Relaxed structures: TaSnS3Se

Biaxial strain was applied to a sheet of TaSnS3Se in its plane. Positive strain is tensile. Only the atoms relaxed in the strained cells.

A sheet of TaSnS3Se, relaxed in r2SCAN (VASP):
6
Lattice="6.5381 0 0 0 3.6178 0 0 0 15.9879" pbc="T T F"
Se 2.309 0 6.511
S 5.227 1.809 6.635
Sn 0.001 0 7.895
Ta 3.256 1.809 8.219
S 1.219 1.809 9.426
S 4.333 0 9.473

A sheet of TaSnS3Se, relaxed in LDA (VASP):
6
Lattice="6.4654 0 0 0 3.5274 0 0 0 15.9879" pbc="T T F"
Se 2.325 0 6.529
S 5.106 1.764 6.608
Sn 0.003 0 7.839
Ta 3.221 1.764 8.272
S 1.174 1.764 9.412
S 4.336 0 9.498

A sheet of TaSnS3Se, -1% biaxial strain in its plane, relaxed in r2SCAN (VASP):
6
Lattice="6.4728 0 0 0 3.5817 0 0 0 15.9879" pbc="T T F"
Se 2.276 0 6.496
S 5.183 1.791 6.617
Sn 6.472 0 7.913
Ta 3.227 1.791 8.202
S 1.197 1.791 9.44
S 4.301 0 9.49

A sheet of TaSnS3Se, -1% biaxial strain in its plane, relaxed in PBEsol (GPAW):
6
Lattice="6.4303 0 0 0 3.5154 0 0 0 15.9879" pbc="T T F"
Se 2.285 0 6.496
S 5.106 1.758 6.591
Sn 0.001 0 7.878
Ta 3.207 1.758 8.234
S 1.173 1.758 9.442
S 4.304 0 9.517

A sheet of TaSnS3Se, +1% biaxial strain in its plane, relaxed in r2SCAN (VASP):
6
Lattice="6.6036 0 0 0 3.6541 0 0 0 15.9879" pbc="T T F"
Se 2.339 0 6.522
S 5.273 1.827 6.653
Sn 0.004 0 7.883
Ta 3.286 1.827 8.23
S 1.244 1.827 9.414
S 4.362 0 9.456

A sheet of TaSnS3Se, +2% biaxial strain in its plane, relaxed in r2SCAN (VASP):
6
Lattice="6.669 0 0 0 3.6902 0 0 0 15.9879" pbc="T T F"
Se 2.366 0 6.531
S 5.324 1.845 6.672
Sn 0.006 0 7.878
Ta 3.317 1.845 8.233
S 4.39 0 9.442
S 1.269 1.845 9.402

A sheet of TaSnS3Se, +2% biaxial strain in its plane, relaxed in LDA (VASP):
6
Lattice="6.595 0 0 0 3.5978 0 0 0 15.9879" pbc="T T F"
Se 2.38 0 6.551
S 5.206 1.799 6.65
Sn 0.009 0 7.83
Ta 3.282 1.799 8.282
S 1.22 1.799 9.385
S 4.391 0 9.459
